Computed properties of K4BrF3 (Pm-3m)

This crystal was built from KF (Fm-3m) by replacing 25% of the F by Br in an ordered pattern.

Method
The geometry is from PBEsol (VASP, 520 eV cutoff) under symmetry constraints. Single-point runs followed with the hybrid HSE06@PBE (GPAW). Values from the machine-learned potential PET-OMAD-S follow a separate relaxation.

Computing times, on virtual CPUs of a shared Intel Xeon server
Method | k-points | One run
PBEsol (VASP) | 5×5×5 | not given
r2SCAN+D3(BJ) (GPAW) | 5×5×5 | 2.3 min on 2 CPUs
HSE06@PBE (GPAW) | 3×3×3 | 1.7 min on 2 CPUs
PET-OMAD-S | n/a | under 1 s on 1 CPU
One run is the wall time to compute the 8-atom cell from scratch, at fixed geometry with those k-points, plus any analysis of its bands, orbitals and charges, which differs between methods.

A machine-learned potential finds that this structure, once disturbed, distorts and gains at least 72 meV per atom. The formation energy's elemental references include the Br2 molecule.

Properties
Property | Method and value
Band gap (eV) | PBEsol gives 5.04, HSE06@PBE gives 6.85
Formation energy (eV/atom) | PBEsol gives −2.344
Volume per atom (Å³) | PBEsol gives 24.50, PET-OMAD-S gives 24.49
Bulk modulus (GPa) | PBEsol gives 23, PET-OMAD-S gives 22
Harmonic-mean electron mass (m_e) | PBEsol gives 0.505

In PBEsol the gap is direct in this ordered cell; the valence edge is mainly F p and Br p; the conduction edge is mainly K s. LDA in the program ABINIT disagrees on the volume per atom, giving 22.51 Å³. Local-orbital LDA in the program CP2K disagrees on the volume per atom, giving 22.69 Å³.

Stability
At 0 K, PBEsol finds it unstable, with imaginary vibration at the zone centre (down to 64i cm⁻¹).

Structure
The crystal is cubic (Pm-3m). Its primitive cell in extended XYZ format, in Å:
8
Lattice="0 0 5.8084 5.8084 0 0 0 5.8084 0" pbc="T T T"
Br 2.904 2.904 2.904
F 0 0 2.904
F 2.904 0 0
F 0 2.904 0
K 0 0 0
K 2.904 2.904 0
K 0 2.904 2.904
K 2.904 0 2.904